Ti2N2ClBr (Pmm2)

The starting structure is that of HfNBr (Pmmn), with Hf replaced by Ti and half of the Br replaced by Cl in one ordered arrangement.

PBE+D3(BJ): plane-wave DFT, gave the structure
HSE06: hybrid DFT, at the PBE+D3(BJ) geometry
PET-MAD-S 1.6+D3(BJ): machine-learned potential, relaxed for itself

Computing times, on virtual CPUs of a shared Intel Xeon (Granite Rapids) server
Method | k-points | One run
PBE+D3(BJ) | 8×7×3 | 31 s on 1 CPU
r2SCAN+rVV10 | 8×7×3 | 54 s on 1 CPU
HSE06 | 5×4×2 | 1.9 min on 1 CPU
PET-MAD-S 1.6+D3(BJ) | n/a | under 1 s on 1 CPU
One run is the wall time to compute the 6-atom cell from scratch, at fixed geometry with those k-points, plus any analysis of its bands, orbitals and charges, which differs between methods.

The formation energy's elemental references include the Br2 molecule.

The crystal is orthorhombic (Pmm2). Its primitive cell in fractional coordinates:
a, b, c = 3.298, 3.925, 8.026 Å; α, β, γ = 90°, 90°, 90°
N 0.5 0.5 0.0434
N 0 0 0.9503
Cl 0.5 0.5 0.6743
Ti 0.5 0 0.0912
Ti 0 0.5 0.9023
Br 0 0 0.3386

Property | Method and value
Band gap (eV) | PBE+D3(BJ) gives 0.59, HSE06 gives 1.59
Formation energy (eV/atom) | PBE+D3(BJ) gives −1.561, PET-MAD-S 1.6+D3(BJ) gives −1.805
Volume per atom (Å³) | PBE+D3(BJ) gives 17.31, PET-MAD-S 1.6+D3(BJ) gives 17.39
Bulk modulus (GPa) | PBE+D3(BJ) gives 47, PET-MAD-S 1.6+D3(BJ) gives 46
Shear modulus (GPa) | PBE+D3(BJ) gives 34, PET-MAD-S 1.6+D3(BJ) gives 31

In PBE+D3(BJ) the gap is direct; the valence edge is mainly N p; the conduction edge is mainly Ti d.

At 0 K, PBE+D3(BJ) finds no imaginary vibration at the zone centre, though PET-MAD-S 1.6+D3(BJ) finds a vibration that is very soft or unstable.